Tetragonal Ca2ZrPt3Ge4 from first principles

The starting structure is a calculated one from the Alexandria database (agm004507630).

Method
r2SCAN: meta-GGA DFT (our DFT code), gave the structure
PBEsol: plane-wave DFT (our DFT code), relaxed for itself
MACE-MPA-0: machine-learned potential, relaxed for itself
HSE06: hybrid DFT (our DFT code), relaxed for itself

Computing times, on virtual CPUs of a shared AMD EPYC server
Method | k-points | One run
r2SCAN (our DFT code) | 8×8×3 | 74 s on 1 CPU
r2SCAN (VASP) | 8×8×3 | not given
PBEsol (our DFT code) | 8×8×3 | 47 s on 1 CPU
MS-B86bl (VASP) | 8×8×3 | not given
TPSS (VASP) | 8×8×3 | not given
HSE06 (our DFT code) | 8×8×3 | 59 s on 8 CPUs
MACE-MPA-0 | n/a | under 1 s on 1 CPU
One run is the wall time to compute the 10-atom cell from scratch, at fixed geometry with those k-points, plus any analysis of its bands, orbitals and charges, which differs between methods.

HSE06 tends to make a metal's bands too wide and its moments too large, so a GGA is often nearer to measurement. The density of states is a broadened average over interpolated bands, and can be 20% or more from the value at the Fermi level itself. The k-mesh alone can make changes of about 3% in the density of states, so its trend here is hardly resolved.

Structure
data_Ca2ZrPt3Ge4
_symmetry_space_group_name_H-M 'P-4m2'
_symmetry_Int_Tables_number 115
_cell_length_a 4.207
_cell_length_b 4.207
_cell_length_c 11.123
_cell_angle_alpha 90
_cell_angle_beta 90
_cell_angle_gamma 90
loop_
_atom_site_label
_atom_site_fract_x
_atom_site_fract_y
_atom_site_fract_z
Ca1 0.5 0 0.2583
Ge1 0.5 0.5 0.5
Ge2 0 0 0.5
Ge3 0 0.5 0.1526
Zr1 0 0 0
Pt1 0.5 0.5 0
Pt2 0 0.5 0.3775

Properties
Property | r2SCAN | PBEsol | MACE-MPA-0 | HSE06
Formation energy (eV/atom) | −0.837 | −0.801 | −0.779 | −0.852
Bulk modulus (GPa) | n/a | 112 | 92 | 110
Density of states within 0.4 eV of E_F (states/eV per atom) | 0.42 | 0.45 | n/a | 0.35
Shear modulus (GPa) | n/a | 33 | 25 | 35

Stability
At 0 K, PBEsol finds no imaginary vibration at the zone centre.